Tetragonal CaSi4O4 from first principles

CaSi4O4 was derived from CaC4O4 (I41/amd) by replacing C by Si.

HSE06: hybrid DFT (VASP), gave the structure
r2SCAN: meta-GGA DFT (VASP), relaxed for itself
MACE-MPA-0: machine-learned potential, relaxed for itself
B1WC: hybrid DFT (VASP), at the HSE06 geometry

Computing times, on virtual CPUs of a shared Intel Xeon server
Method | k-points | One run
HSE06 (VASP) | 2×2×2 | 5.5 min on 16 CPUs
r2SCAN (VASP) | 6×6×6 | 4.2 min on 12 CPUs
B1WC (VASP) | 3×3×3 | 8.5 min on 16 CPUs
MACE-MPA-0 | n/a | under 1 s on 1 CPU
One run is the wall time to compute the 18-atom cell from scratch, at fixed geometry with those k-points, plus any analysis of its bands, orbitals and charges, which differs between methods. Semilocal runs correct the energies, forces and stresses of HSE06 (VASP) for a coarse k-mesh, and a single run's time leaves them out.

The cell's proportions changed by 36% as it relaxed. A machine-learned potential finds that this structure, once disturbed, distorts and gains at least 525 meV per atom. The B1WC k-mesh misses a band edge, which was reached by a step of 0.15 eV along the r2SCAN bands. B1WC is a global hybrid on the Wu-Cohen GGA, made for ferroelectric oxides. The HSE06 k-mesh is coarse, which can put its gap about 0.05 eV off.

{"space_group": "I41/amd (No. 141, origin choice 1)", "abc_angstrom": [7.274, 7.274, 14.592], "angles": [90, 90, 90], "sites": [["Si", "8e", 0, 0, 0.2269], ["Si", "8e", 0, 0, 0.0693], ["O", "16h", 0.1927, 0, 0.2701], ["Ca", "4b", 0, 0, 0.5]]}

Ca has 4 O at 2.25 Å.

Band gap (eV): HSE06 gives 1.61, r2SCAN gives 1.11, B1WC gives 1.77
Formation energy (eV/atom): HSE06 gives −1.210, r2SCAN gives −1.303, MACE-MPA-0 gives −1.314
Volume per atom (Å³): HSE06 gives 21.45, r2SCAN gives 21.10, MACE-MPA-0 gives 20.52
Harmonic-mean electron mass (m_e): r2SCAN gives 1.070
Harmonic-mean hole mass (m_e): r2SCAN gives 0.93

In HSE06 the gap is nearly direct; the valence edge is mainly Si p.

At 0 K, MACE-MPA-0 finds it unstable, with imaginary vibration at the zone centre (down to 199i cm⁻¹).